Relaxed structures from a DFT study of interstitial As in BN (F-43m)

They can include metastable forms and reference structures, such as a clean host or a free molecule. Learned potentials proposed many of the starting structures, and made any amorphous part.

A periodic cell (AsB140N140, charge +2, net moment 1 μB), relaxed in r2SCAN:
281
Lattice="0 -10.829 -7.2194 10.829 7.2194 0 7.2194 0 10.829" pbc="T T T"
N 0.907 -9.914 -6.323
N 2.71 -8.116 -6.317
N 9.932 -4.483 -6.341
B 3.613 -9.017 -5.416
B 1.805 -7.217 -5.413
B 5.405 -7.21 -5.417
B 7.212 -5.387 -5.424
B 9.031 -3.59 -5.426
B 10.833 -1.795 -5.417
N 2.717 -9.915 -4.516
N 0.905 -8.118 -4.513
N 4.519 -8.115 -4.512
N 2.708 -6.316 -4.51
N 6.29 -6.277 -4.515
N 4.502 -4.506 -4.51
N 8.114 -4.483 -4.522
N 6.315 -2.704 -4.511
N 9.93 -2.696 -4.515
B 1.811 -9.015 -3.613
B 3.61 -7.215 -3.609
B 7.15 -7.121 -3.596
B 1.804 -5.42 -3.605
B 5.392 -5.388 -3.606
B 9.013 -5.344 -3.626
B 3.605 -3.617 -3.598
B 7.21 -3.59 -3.608
B 10.839 -3.587 -3.618
B 5.419 -1.814 -3.598
B 9.028 -1.799 -3.608
B 10.83 0 -3.609
N 2.713 -8.118 -2.708
N 6.331 -8.114 -2.714
N 4.513 -6.312 -2.705
N 8.062 -6.219 -2.698
N 2.705 -4.518 -2.7
N 6.294 -4.481 -2.704
N 9.929 -4.49 -2.712
N 4.505 -2.705 -2.7
N 8.119 -2.699 -2.707
N 11.738 -2.698 -2.711
N 6.315 -0.903 -2.703
N 9.928 -0.901 -2.705
N 8.12 0.899 -2.704
N 11.731 0.899 -2.703
B 3.615 -9.019 -1.809
B 5.411 -7.21 -1.8
B 3.608 -5.414 -1.8
B 7.18 -5.354 -1.793
B 10.842 -5.363 -1.8
B 1.804 -3.624 -1.792
B 5.402 -3.595 -1.798
B 9.019 -3.594 -1.806
B 12.645 -3.594 -1.811
B 3.608 -1.82 -1.782
B 7.217 -1.802 -1.801
B 10.832 -1.803 -1.809
B 5.419 -0.005 -1.794
B 9.024 -0.003 -1.804
B 12.637 0 -1.807
B 7.22 1.799 -1.802
B 10.828 1.798 -1.802
B 8.964 -7.012 -1.744
N 4.52 -8.12 -0.907
N 8.142 -8.113 -0.923
N 2.71 -6.319 -0.901
N 6.313 -6.305 -0.902
N 9.921 -6.243 -0.859
N 4.508 -4.509 -0.899
N 8.111 -4.487 -0.894
N 11.741 -4.496 -0.904
N 2.707 -2.716 -0.891
N 6.311 -2.699 -0.898
N 9.928 -2.711 -0.911
N 13.545 -2.704 -0.907
N 0.9 -0.902 -0.899
N 4.512 -0.902 -0.896
N 8.12 -0.903 -0.901
N 11.736 -0.904 -0.905
N 6.317 0.902 -0.898
N 9.926 0.898 -0.896
N 8.121 2.705 -0.899
N 11.73 2.699 -0.894
N 9.927 4.51 -0.901
B 5.413 -9.022 0
B 3.617 -7.22 -0.007
B 7.209 -7.202 0.005
B 5.411 -5.408 0.002
B 9.014 -5.369 0.031
B 12.636 -5.408 -0.002
B 3.61 -3.611 0.005
B 7.21 -3.599 0.005
B 10.832 -3.606 -0.004
B 14.441 -3.61 -0.004
B 1.811 -1.801 -0.001
B 5.412 -1.804 0.004
B 9.021 -1.824 -0.016
B 12.641 -1.809 -0.01
B 3.612 0.003 0.002
B 7.216 -0.005 0
B 10.83 -0.013 -0.01
B 5.413 1.806 0
B 9.023 1.802 -0.001
B 12.639 1.8 -0.002
B 7.216 3.615 -0.01
B 10.837 3.612 -0.005
B 9.028 5.438 -0.024
N 6.319 -8.117 0.896
N 4.518 -6.316 0.894
N 8.118 -6.308 0.905
N 11.728 -6.309 0.906
N 2.705 -4.513 0.906
N 6.312 -4.51 0.903
N 9.925 -4.495 0.915
N 13.539 -4.517 0.897
N 4.511 -2.706 0.903
N 8.116 -2.712 0.902
N 11.74 -2.722 0.89
N 15.345 -2.707 0.896
N 2.711 -0.896 0.899
N 6.317 -0.903 0.905
N 9.928 -0.943 0.873
N 13.548 -0.91 0.891
N 4.516 0.907 0.903
N 8.129 0.9 0.914
N 11.736 0.895 0.902
N 6.319 2.711 0.904
N 9.922 2.711 0.913
N 8.119 4.549 0.873
N 11.735 4.522 0.897
B 9.041 3.707 1.731
B 7.204 -9.016 1.818
B 5.417 -7.215 1.8
B 9.015 -7.208 1.816
B 3.625 -5.416 1.788
B 7.211 -5.411 1.808
B 10.826 -5.406 1.813
B 5.411 -3.613 1.803
B 9.018 -3.611 1.81
B 12.64 -3.621 1.799
B 16.24 -3.607 1.803
B 3.614 -1.799 1.797
B 7.208 -1.826 1.799
B 10.837 -1.847 1.778
B 14.449 -1.811 1.799
B 9.015 -0.076 1.754
B 1.815 0.02 1.797
B 5.413 -0.001 1.8
B 12.658 -0.018 1.78
B 7.211 1.8 1.795
B 10.84 1.794 1.791
B 12.643 3.624 1.793
B 10.846 5.476 1.764
N 9.987 0.721 2.627
N 9.94 4.61 2.643
N 6.312 -9.918 2.704
N 8.119 -8.116 2.708
N 6.314 -6.317 2.706
N 9.925 -6.313 2.708
N 4.511 -4.515 2.703
N 8.116 -4.515 2.708
N 11.734 -4.514 2.708
N 15.342 -4.509 2.695
N 6.309 -2.719 2.706
N 9.928 -2.72 2.707
N 13.553 -2.726 2.7
N 11.778 -0.979 2.671
N 4.514 -0.9 2.704
N 8.111 -0.938 2.702
N 15.348 -0.904 2.699
N 6.329 0.903 2.714
N 13.561 0.895 2.678
N 11.714 2.715 2.724
N 8.069 2.855 2.65
N 13.541 4.52 2.702
N 11.747 6.346 2.695
B 10.923 -0.147 3.548
B 10.895 3.817 3.546
B 7.221 -10.809 3.601
B 9.025 -9.015 3.612
B 7.218 -7.215 3.612
B 10.826 -7.217 3.611
B 5.414 -5.418 3.607
B 9.019 -5.416 3.612
B 12.633 -5.415 3.609
B 7.209 -3.625 3.609
B 10.83 -3.622 3.612
B 14.449 -3.614 3.603
B 12.667 -1.851 3.604
B 5.396 -1.826 3.605
B 9.013 -1.85 3.606
B 16.247 -1.802 3.608
B 7.165 -0.076 3.603
B 3.622 0.015 3.604
B 14.459 -0.011 3.601
B 5.417 1.81 3.607
B 12.701 1.802 3.561
B 9.011 2.498 3.591
B 14.444 3.611 3.6
B 12.671 5.463 3.597
B 9.305 1.013 3.897
N 11.891 0.768 4.399
N 8.121 -6.316 4.513
N 11.73 -6.315 4.51
N 6.31 -4.521 4.513
N 9.925 -4.516 4.514
N 13.536 -4.507 4.508
N 4.502 -2.719 4.51
N 8.112 -2.726 4.517
N 11.741 -2.723 4.515
N 15.348 -2.707 4.508
N 9.939 -0.962 4.53
N 6.285 -0.945 4.513
N 13.566 -0.936 4.508
N 17.146 -0.899 4.51
N 4.525 0.909 4.51
N 15.339 0.898 4.51
N 13.536 2.704 4.504
N 9.883 3.211 4.462
N 11.78 4.586 4.502
N 13.558 6.34 4.507
N 8.037 0.719 4.576
As 10.626 1.718 5.214
B 7.217 -5.42 5.417
B 10.824 -5.416 5.416
B 5.404 -3.626 5.415
B 9.019 -3.627 5.421
B 12.635 -3.615 5.419
B 7.188 -1.853 5.424
B 10.844 -1.848 5.435
B 14.457 -1.818 5.417
B 12.701 -0.059 5.426
B 5.407 -0.01 5.413
B 16.247 -0.002 5.416
B 7.206 1.796 5.425
B 14.445 1.797 5.413
B 12.66 3.643 5.397
B 14.445 5.42 5.41
B 8.959 -0.148 5.513
N 8.119 -4.521 6.322
N 6.3 -2.733 6.324
N 9.923 -2.724 6.331
N 11.733 -0.912 6.324
N 15.344 -0.903 6.319
N 6.317 0.897 6.32
N 13.537 0.893 6.316
N 17.144 0.9 6.318
N 15.333 2.697 6.317
N 11.747 2.753 6.333
N 13.541 4.517 6.313
N 15.342 6.314 6.318
N 8.083 -0.982 6.365
N 9.812 0.769 6.481
B 7.213 -3.629 7.227
B 7.196 -0.017 7.243
B 14.446 -0.008 7.228
B 12.642 1.791 7.23
B 16.242 1.796 7.221
B 10.812 3.645 7.245
B 14.439 3.604 7.218
B 16.236 5.403 7.223
B 9.016 -1.853 7.257
B 10.838 -0.058 7.292
B 8.976 1.806 7.288
N 8.116 -2.732 8.141
N 6.308 -0.912 8.13
N 8.093 0.899 8.147
N 11.728 0.897 8.127
N 9.919 2.71 8.126
N 13.532 2.701 8.12
N 17.141 2.697 8.127
N 15.338 4.503 8.122
N 9.921 -0.936 8.156
B 7.219 -1.813 9.031
B 9.018 -0.007 9.044
B 10.826 1.805 9.035
B 12.632 3.609 9.025
B 16.243 3.603 9.024
B 14.438 5.411 9.018
N 9.925 0.905 9.928
N 11.73 2.709 9.925
N 13.534 4.511 9.923

A periodic cell (AsB140N140, charge +4, net moment 1 μB), relaxed in r2SCAN:
281
Lattice="0 -10.829 -7.2194 10.829 7.2194 0 7.2194 0 10.829" pbc="T T T"
N 0.902 -9.921 -6.318
N 2.706 -8.118 -6.316
N 9.931 -4.504 -6.327
B 3.606 -9.022 -5.417
B 1.803 -7.218 -5.411
B 5.404 -7.218 -5.418
B 7.219 -5.407 -5.417
B 9.034 -3.608 -5.415
B 10.833 -1.801 -5.41
N 2.71 -9.922 -4.516
N 0.904 -8.12 -4.51
N 4.513 -8.121 -4.513
N 2.707 -6.316 -4.51
N 6.306 -6.307 -4.515
N 4.51 -4.513 -4.509
N 8.122 -4.508 -4.515
N 6.323 -2.714 -4.505
N 9.932 -2.709 -4.512
B 1.806 -9.021 -3.611
B 3.606 -7.219 -3.609
B 7.177 -7.175 -3.609
B 1.806 -5.418 -3.609
B 5.406 -5.41 -3.605
B 9.021 -5.381 -3.618
B 3.618 -3.625 -3.597
B 7.224 -3.612 -3.603
B 10.836 -3.6 -3.614
B 5.439 -1.831 -3.583
B 9.036 -1.811 -3.605
B 10.833 -0.002 -3.608
N 2.708 -8.12 -2.707
N 6.319 -8.12 -2.707
N 4.511 -6.316 -2.706
N 8.092 -6.282 -2.71
N 2.708 -4.513 -2.706
N 6.31 -4.507 -2.706
N 9.929 -4.509 -2.71
N 4.514 -2.712 -2.702
N 8.125 -2.712 -2.705
N 11.735 -2.706 -2.708
N 6.324 -0.911 -2.702
N 9.931 -0.906 -2.705
N 8.129 0.897 -2.702
N 11.733 0.903 -2.707
B 3.604 -9.02 -1.807
B 5.399 -7.207 -1.797
B 8.954 -7.114 -1.775
B 3.61 -5.414 -1.804
B 7.196 -5.388 -1.798
B 10.831 -5.39 -1.807
B 1.809 -3.618 -1.8
B 5.414 -3.614 -1.8
B 9.023 -3.608 -1.805
B 12.636 -3.603 -1.81
B 3.616 -1.828 -1.778
B 7.226 -1.817 -1.801
B 10.832 -1.807 -1.809
B 5.429 -0.017 -1.786
B 9.032 -0.008 -1.807
B 12.634 0.001 -1.808
B 7.234 1.797 -1.796
B 10.833 1.802 -1.811
N 4.511 -8.119 -0.904
N 8.12 -8.115 -0.898
N 2.708 -6.316 -0.903
N 6.312 -6.312 -0.901
N 9.919 -6.304 -0.897
N 4.512 -4.513 -0.903
N 8.116 -4.51 -0.901
N 11.731 -4.512 -0.906
N 2.709 -2.715 -0.897
N 6.316 -2.712 -0.903
N 9.927 -2.713 -0.905
N 13.536 -2.707 -0.904
N 0.9 -0.902 -0.899
N 4.513 -0.908 -0.9
N 8.123 -0.909 -0.904
N 11.733 -0.903 -0.901
N 6.319 0.897 -0.902
N 9.93 0.9 -0.902
N 8.127 2.705 -0.901
N 11.734 2.706 -0.903
N 9.929 4.511 -0.904
B 5.398 -9.011 0.011
B 3.614 -7.215 -0.008
B 7.193 -7.193 0.025
B 5.411 -5.409 0
B 9.007 -5.396 0.015
B 12.635 -5.403 0
B 3.615 -3.61 -0.004
B 7.21 -3.615 -0.003
B 10.826 -3.614 -0.006
B 14.435 -3.606 -0.001
B 1.812 -1.8 -0.003
B 5.412 -1.814 -0.005
B 9.017 -1.824 -0.018
B 12.635 -1.808 -0.01
B 3.609 -0.001 0.002
B 7.209 -0.015 -0.016
B 10.83 -0.004 -0.018
B 5.409 1.802 -0.004
B 9.028 1.801 -0.017
B 12.646 1.812 -0.015
B 7.218 3.611 -0.009
B 10.842 3.621 -0.016
B 9.028 5.424 -0.011
N 6.31 -8.115 0.908
N 4.517 -6.315 0.895
N 8.113 -6.312 0.909
N 11.728 -6.306 0.914
N 2.712 -4.511 0.898
N 6.312 -4.513 0.902
N 9.921 -4.512 0.904
N 13.536 -4.513 0.901
N 4.511 -2.708 0.898
N 8.115 -2.716 0.896
N 11.73 -2.717 0.896
N 15.339 -2.705 0.902
N 2.709 -0.899 0.897
N 6.311 -0.909 0.894
N 9.925 -0.913 0.894
N 13.546 -0.905 0.892
N 4.51 0.903 0.897
N 8.116 0.897 0.893
N 11.733 0.902 0.905
N 6.31 2.706 0.893
N 9.931 2.707 0.903
N 8.122 4.521 0.889
N 11.738 4.518 0.896
B 8.975 -0.053 1.725
B 7.193 -9.013 1.837
B 5.412 -7.213 1.809
B 9.007 -7.202 1.832
B 3.636 -5.408 1.782
B 7.207 -5.411 1.811
B 10.821 -5.406 1.819
B 5.41 -3.613 1.796
B 9.009 -3.626 1.795
B 12.635 -3.619 1.803
B 16.233 -3.606 1.814
B 3.613 -1.799 1.792
B 7.19 -1.835 1.775
B 10.823 -1.84 1.773
B 14.446 -1.808 1.804
B 1.81 0.011 1.798
B 5.397 -0.008 1.786
B 12.677 0.001 1.763
B 7.187 1.799 1.769
B 10.882 1.855 1.75
B 12.66 3.634 1.779
B 9.029 3.654 1.76
B 10.84 5.447 1.778
N 6.307 -9.923 2.716
N 8.113 -8.115 2.716
N 6.312 -6.315 2.711
N 9.921 -6.312 2.714
N 4.515 -4.511 2.702
N 8.115 -4.514 2.709
N 11.729 -4.51 2.713
N 15.34 -4.513 2.706
N 6.309 -2.714 2.701
N 9.921 -2.717 2.702
N 13.546 -2.721 2.707
N 11.776 -0.951 2.663
N 4.51 -0.901 2.7
N 8.099 -0.925 2.684
N 15.345 -0.905 2.707
N 6.308 0.9 2.696
N 9.902 0.875 2.693
N 13.571 0.9 2.678
N 11.738 2.712 2.705
N 8.077 2.752 2.659
N 9.929 4.548 2.674
N 13.542 4.519 2.699
N 11.738 6.326 2.699
B 11.049 -0.083 3.531
B 12.739 1.834 3.54
B 8.943 2.025 3.53
B 10.862 3.716 3.538
B 7.218 -10.82 3.612
B 9.02 -9.017 3.619
B 7.213 -7.215 3.621
B 10.824 -7.217 3.617
B 5.416 -5.415 3.609
B 9.016 -5.417 3.617
B 12.633 -5.418 3.613
B 7.201 -3.628 3.602
B 10.825 -3.627 3.613
B 14.448 -3.62 3.613
B 8.971 -1.885 3.56
B 5.398 -1.815 3.594
B 12.678 -1.85 3.615
B 16.245 -1.806 3.619
B 3.607 0.007 3.601
B 7.14 -0.049 3.557
B 14.472 -0.009 3.606
B 5.397 1.806 3.605
B 14.457 3.624 3.593
B 12.651 5.441 3.593
B 9.44 0.416 4.024
N 11.91 0.794 4.406
N 9.82 2.886 4.404
N 8.118 -6.314 4.517
N 11.729 -6.317 4.513
N 6.312 -4.514 4.512
N 9.924 -4.512 4.516
N 13.536 -4.514 4.514
N 4.512 -2.705 4.507
N 8.111 -2.716 4.51
N 11.732 -2.707 4.517
N 15.35 -2.717 4.516
N 6.307 -0.908 4.507
N 9.899 -0.916 4.487
N 13.573 -0.936 4.515
N 17.144 -0.902 4.518
N 4.512 0.906 4.51
N 8.108 0.878 4.484
N 15.344 0.9 4.515
N 13.55 2.712 4.505
N 11.739 4.527 4.503
N 13.541 6.324 4.506
B 7.217 -5.418 5.417
B 10.826 -5.421 5.419
B 5.41 -3.616 5.411
B 9.02 -3.628 5.415
B 12.645 -3.626 5.428
B 7.184 -1.837 5.408
B 14.471 -1.831 5.426
B 12.74 -0.072 5.447
B 5.398 0.003 5.41
B 16.253 -0.004 5.422
As 10.774 1.75 5.36
B 14.463 1.802 5.416
B 12.686 3.662 5.392
B 14.447 5.429 5.406
B 10.881 -1.861 5.469
B 7.164 1.859 5.466
B 8.944 -0.08 5.634
N 8.121 -4.511 6.318
N 6.307 -2.714 6.316
N 9.927 -2.705 6.319
N 11.736 -0.905 6.324
N 15.35 -0.911 6.324
N 6.317 0.907 6.317
N 13.551 0.893 6.325
N 17.147 0.902 6.32
N 15.341 2.704 6.317
N 13.548 4.524 6.314
N 15.343 6.322 6.315
N 8.073 -0.947 6.361
N 11.797 2.772 6.382
N 9.818 0.796 6.496
B 7.216 -3.62 7.221
B 14.466 -0.017 7.237
B 16.251 1.799 7.221
B 14.451 3.61 7.221
B 16.234 5.413 7.221
B 9.025 -1.847 7.263
B 10.859 -0.07 7.325
B 7.175 0.005 7.263
B 8.952 1.837 7.325
B 12.686 1.782 7.271
B 10.807 3.662 7.272
N 8.119 -2.718 8.131
N 6.304 -0.903 8.131
N 11.736 0.895 8.135
N 9.917 2.715 8.136
N 13.548 2.704 8.133
N 17.147 2.705 8.122
N 15.34 4.511 8.121
N 9.924 -0.932 8.157
N 8.088 0.905 8.158
B 7.217 -1.806 9.031
B 10.827 1.806 9.049
B 12.634 3.611 9.036
B 16.247 3.608 9.021
B 14.438 5.414 9.024
B 9.016 -0.004 9.058
N 9.924 0.905 9.929
N 11.728 2.707 9.927
N 13.535 4.511 9.925

A periodic cell (AsB64N64, charge +1), relaxed in r2SCAN with forces of up to 0.14 eV/Å left:
129
Lattice="-7.2194 0 7.2194 0 7.2194 7.2194 -7.2194 7.2194 0" pbc="T T T"
B -3.594 1.82 1.814
B -5.394 3.62 1.814
B -7.196 5.412 1.835
B -9.022 7.238 1.834
N -2.684 2.718 2.7
N -4.498 4.531 2.7
N -6.311 6.327 2.705
N -8.108 8.124 2.705
B -5.397 1.818 3.609
B -7.182 3.62 3.648
B -3.59 3.625 3.584
B -5.414 5.433 3.59
B -7.209 7.227 3.619
B -10.815 7.251 3.647
B -9.002 9.021 3.591
B -5.407 9.028 3.64
B -8.997 5.436 3.666
N -2.669 4.547 4.45
N -4.524 6.372 4.448
N -4.496 2.72 4.487
N -6.312 4.528 4.501
N -8.099 6.336 4.538
N -9.907 8.124 4.502
N -6.307 8.129 4.521
N -8.065 9.911 4.45
B -3.657 5.503 5.283
B -8.934 10.78 5.286
B -7.181 1.823 5.443
B -3.583 1.797 5.369
B -8.996 3.622 5.446
B -5.419 3.635 5.367
B -10.812 5.438 5.446
B -7.199 5.429 5.43
B -9.006 7.236 5.43
B -5.411 7.241 5.416
B -12.611 7.253 5.443
B -7.195 9.025 5.416
N -4.561 4.618 6.117
N -9.821 9.877 6.123
N -2.795 6.494 6.195
N -7.945 11.64 6.197
N -6.271 2.736 6.339
N -8.094 4.529 6.336
N -9.906 6.341 6.336
N -6.296 6.337 6.327
N -8.099 8.139 6.327
N -4.518 8.149 6.329
N -11.699 8.163 6.339
N -6.286 9.918 6.329
B -3.361 3.864 6.574
As -2.039 5.181 7.135
B -9.002 1.822 7.235
B -10.809 3.625 7.236
B -7.187 3.625 7.235
B -12.612 5.432 7.235
B -9.001 5.434 7.235
B -5.386 5.425 7.202
B -14.422 7.232 7.231
B -10.809 7.246 7.236
B -7.199 7.237 7.23
B -3.627 7.283 7.227
B -9.01 9.048 7.206
B -5.399 9.036 7.234
B -7.152 10.807 7.229
B -12.611 9.042 7.253
B -10.855 10.801 7.979
N -8.097 2.721 8.13
N -9.905 4.53 8.128
N -6.276 4.52 8.134
N -11.714 6.338 8.13
N -8.096 6.339 8.128
N -4.47 6.307 8.136
N -13.525 8.13 8.131
N -6.299 8.135 8.134
N -2.693 8.135 8.129
N -9.914 8.157 8.135
N -4.495 9.939 8.131
N -8.126 9.963 8.139
N -6.3 11.741 8.129
N -8.102 13.552 8.166
N -11.795 9.856 8.347
N -9.969 11.678 8.685
B -9 3.627 9.026
B -10.808 5.434 9.026
B -7.19 5.439 9.03
B -12.623 7.225 9.035
B -8.996 7.244 9.031
B -5.398 7.234 9.042
B -14.429 9.031 9.035
B -7.201 9.036 9.041
B -10.807 8.973 9.137
B -12.681 10.847 9.138
B -8.953 10.788 9.243
B -10.865 12.698 9.242
N -8.088 4.533 9.918
N -9.902 6.346 9.918
N -6.295 6.338 9.943
N -8.096 8.139 9.943
N -4.495 8.134 9.933
N -6.3 9.939 9.933
N -11.722 8.108 9.965
N -13.546 9.932 9.964
N -9.895 9.879 10.041
N -8.062 11.739 10.004
N -11.774 11.759 10.04
N -9.914 13.59 10.003
B -8.99 5.444 10.803
B -10.813 7.239 10.825
B -7.191 7.243 10.841
B -14.415 10.841 10.826
B -8.989 9.016 10.888
B -10.82 10.832 10.906
B -12.638 12.664 10.887
N -8.096 6.339 11.736
N -9.906 8.145 11.738
N -6.29 8.143 11.748
N -13.51 11.748 11.739
N -11.722 9.932 11.765
N -8.086 9.936 11.769
N -9.906 11.747 11.768
N -11.718 13.568 11.769
B -8.996 7.286 12.611
B -14.368 12.659 12.611
B -10.813 9.041 12.657
B -12.613 10.841 12.657
N -8.098 8.139 13.552
N -9.907 9.939 13.554
N -11.715 11.747 13.554
N -13.516 13.556 13.552

A periodic cell (AsB64N64, charge +4, net moment 1 μB), relaxed in HSE06:
129
Lattice="-7.2194 0 7.2194 0 7.2194 7.2194 -7.2194 7.2194 0" pbc="T T T"
B -1.87 0.097 1.825
B -3.61 1.813 1.806
B -5.326 3.552 1.825
N -2.71 2.712 2.699
N -4.505 4.511 2.7
N -8.131 8.137 2.7
N -6.263 6.379 2.756
B -3.628 0.018 3.616
B -5.404 1.794 3.616
B -1.821 1.815 3.601
B -3.608 3.602 3.601
B -5.379 5.397 3.64
B -7.246 7.263 3.639
B -7.194 3.553 3.692
B -9.088 5.448 3.692
N -4.518 2.708 4.5
N -6.317 4.512 4.511
N -2.714 4.514 4.496
N -8.13 6.324 4.511
N -4.514 6.317 4.502
N -9.934 8.124 4.5
N -6.325 8.127 4.502
N -8.128 9.927 4.496
B -1.853 3.569 5.335
B -5.405 0.017 5.393
B -7.214 1.813 5.409
B -3.633 1.79 5.387
B -9.028 3.614 5.428
B -5.418 3.602 5.412
B -10.829 5.427 5.409
B -7.224 5.417 5.426
B -3.633 5.41 5.386
B -9.04 7.223 5.411
B -5.424 7.218 5.41
B -7.232 9.009 5.386
N -6.319 2.712 6.307
N -8.125 4.517 6.309
N -4.521 4.515 6.302
N -9.93 6.323 6.307
N -6.32 6.322 6.31
N -2.753 6.361 6.264
N -11.738 8.124 6.303
N -8.127 8.121 6.302
N -4.518 8.124 6.303
N -9.949 9.912 6.288
N -6.282 9.889 6.264
N -8.151 11.709 6.294
B -12.546 5.445 7.15
B -1.889 5.634 7.139
B -7.01 10.753 7.138
B -7.197 0.097 7.15
B -9.029 1.833 7.209
B -5.419 1.815 7.199
B -10.809 3.613 7.209
B -7.223 3.618 7.214
B -3.683 3.57 7.165
B -9.024 5.419 7.214
B -5.43 5.415 7.215
B -10.828 7.223 7.199
B -7.226 7.212 7.215
B -3.644 7.254 7.216
B -9.072 8.958 7.166
B -5.388 8.999 7.215
B -8.619 11.244 7.615
N -6.152 11.631 8.011
N -8.23 13.711 8.011
N -8.125 2.716 8.111
N -9.927 4.517 8.111
N -6.32 4.518 8.112
N -11.725 6.324 8.106
N -8.124 6.322 8.112
N -4.512 6.322 8.114
N -13.537 8.137 8.106
N -9.934 8.121 8.108
N -6.32 8.13 8.114
N -2.731 8.15 8.111
N -11.74 9.928 8.108
N -8.15 9.92 8.085
N -4.492 9.91 8.111
N -9.941 11.712 8.085
B -7.225 1.831 9.013
B -9.024 3.618 9.016
B -5.429 3.619 9.011
B -10.812 5.417 9.013
B -7.224 5.418 9.014
B -9.023 7.213 9.011
B -5.42 7.222 9.029
B -12.599 7.263 8.993
B -10.851 9.01 9.006
As -7.278 12.584 8.957
B -3.658 5.467 9.062
B -7.175 8.983 9.063
B -9.099 10.759 9.226
N -8.124 4.518 9.916
N -9.925 6.321 9.915
N -6.319 6.323 9.918
N -11.734 8.127 9.91
N -8.122 8.13 9.916
N -4.516 8.126 9.92
N -13.54 9.936 9.915
N -6.317 9.932 9.92
N -11.731 11.739 9.916
N -9.929 13.545 9.92
N -9.97 9.891 9.952
N -8.224 11.636 10.083
B -7.227 3.619 10.809
B -9.023 5.415 10.808
B -5.42 5.431 10.819
B -10.828 7.218 10.813
B -7.21 7.221 10.819
B -12.643 9.034 10.813
B -9.022 9 10.848
B -10.861 10.839 10.848
N -8.123 6.321 11.725
N -9.932 8.124 11.717
N -6.318 8.125 11.722
N -11.738 9.929 11.717
N -8.125 9.911 11.744
N -13.54 11.738 11.725
N -9.95 11.737 11.743
N -11.736 13.544 11.721
B -7.178 5.463 12.583
B -9.023 7.254 12.595
B -10.83 9.032 12.626
B -12.608 10.838 12.595
N -8.126 8.15 13.505
N -9.93 9.932 13.525
N -11.712 11.736 13.506
N -13.538 13.543 13.529

A periodic cell (AsB64N64, charge +3), relaxed in HSE06:
129
Lattice="-7.2194 0 7.2194 0 7.2194 7.2194 -7.2194 7.2194 0" pbc="T T T"
B -1.861 0.103 1.814
B -3.61 1.813 1.804
B -5.321 3.561 1.814
N -2.709 2.714 2.7
N -4.502 4.51 2.699
N -6.303 6.339 2.715
N -8.132 8.14 2.7
B -3.622 0.017 3.614
B -5.406 1.801 3.614
B -1.816 1.815 3.602
B -3.607 3.607 3.602
B -5.406 5.4 3.614
B -7.242 7.236 3.614
B -7.206 3.562 3.699
B -9.081 5.437 3.699
N -4.515 2.71 4.502
N -6.317 4.51 4.515
N -2.714 4.515 4.497
N -8.132 6.324 4.515
N -4.525 6.313 4.492
N -9.932 8.127 4.502
N -6.328 8.117 4.491
N -8.127 9.927 4.497
B -5.407 0.016 5.398
B -7.215 1.813 5.409
B -3.625 1.798 5.395
B -9.031 3.611 5.426
B -5.417 3.607 5.412
B -1.84 3.582 5.355
B -10.829 5.426 5.409
B -7.225 5.417 5.423
B -3.638 5.411 5.38
B -9.035 7.225 5.412
B -5.427 7.214 5.401
B -7.232 9.003 5.38
N -6.318 2.714 6.308
N -8.127 4.515 6.31
N -4.519 4.516 6.303
N -9.928 6.324 6.308
N -6.321 6.321 6.31
N -2.76 6.362 6.257
N -11.735 8.127 6.304
N -8.126 8.122 6.303
N -4.521 8.121 6.299
N -9.941 9.92 6.295
N -6.279 9.881 6.256
N -8.149 11.71 6.288
B -1.886 5.651 7.139
B -6.992 10.756 7.136
B -7.207 0.104 7.158
B -9.031 1.83 7.207
B -5.418 1.815 7.203
B -10.811 3.61 7.207
B -7.222 3.618 7.213
B -3.664 3.582 7.178
B -12.539 5.435 7.158
B -9.025 5.42 7.213
B -5.426 5.417 7.214
B -10.827 7.225 7.203
B -7.225 7.215 7.213
B -3.644 7.255 7.214
B -9.06 8.977 7.178
B -5.388 8.998 7.214
B -8.523 11.338 7.714
N -6.098 11.628 8.004
N -8.232 13.765 8.005
N -8.127 2.716 8.109
N -9.926 4.515 8.109
N -6.319 4.519 8.113
N -11.721 6.324 8.104
N -8.123 6.323 8.113
N -4.511 6.323 8.115
N -13.538 8.14 8.105
N -9.933 8.122 8.109
N -6.32 8.131 8.114
N -2.739 8.157 8.111
N -11.739 9.928 8.109
N -8.149 9.911 8.086
N -4.485 9.903 8.111
N -9.949 11.712 8.087
As -7.375 12.486 8.861
B -7.225 1.828 9.013
B -9.025 3.617 9.016
B -5.426 3.618 9.013
B -10.815 5.417 9.013
B -7.223 5.419 9.015
B -12.624 7.237 8.997
B -9.024 7.216 9.013
B -5.418 7.224 9.028
B -10.857 9.004 9.006
B -3.64 5.457 9.054
B -7.186 9.003 9.053
B -9.101 10.761 9.245
N -8.124 4.519 9.917
N -9.926 6.321 9.915
N -6.319 6.324 9.918
N -11.744 8.117 9.907
N -8.122 8.131 9.917
N -4.515 8.127 9.921
N -13.54 9.935 9.915
N -6.317 9.938 9.92
N -11.731 11.74 9.917
N -9.923 13.545 9.92
N -9.979 9.882 9.955
N -8.231 11.63 10.139
B -7.226 3.618 10.812
B -9.024 5.416 10.812
B -5.419 5.431 10.821
B -10.836 7.215 10.811
B -7.211 7.223 10.82
B -12.646 9.025 10.81
B -9.024 8.999 10.849
B -10.863 10.837 10.849
N -8.122 6.322 11.726
N -9.937 8.121 11.715
N -6.316 8.127 11.721
N -11.74 9.925 11.715
N -13.539 11.739 11.725
N -11.735 13.545 11.722
N -8.125 9.903 11.751
N -9.958 11.737 11.751
B -7.187 5.455 12.6
B -9.025 7.254 12.594
B -10.832 9.029 12.624
B -12.607 10.836 12.594
N -8.126 8.157 13.498
N -9.93 9.931 13.525
N -11.704 11.736 13.498
N -13.537 13.544 13.533
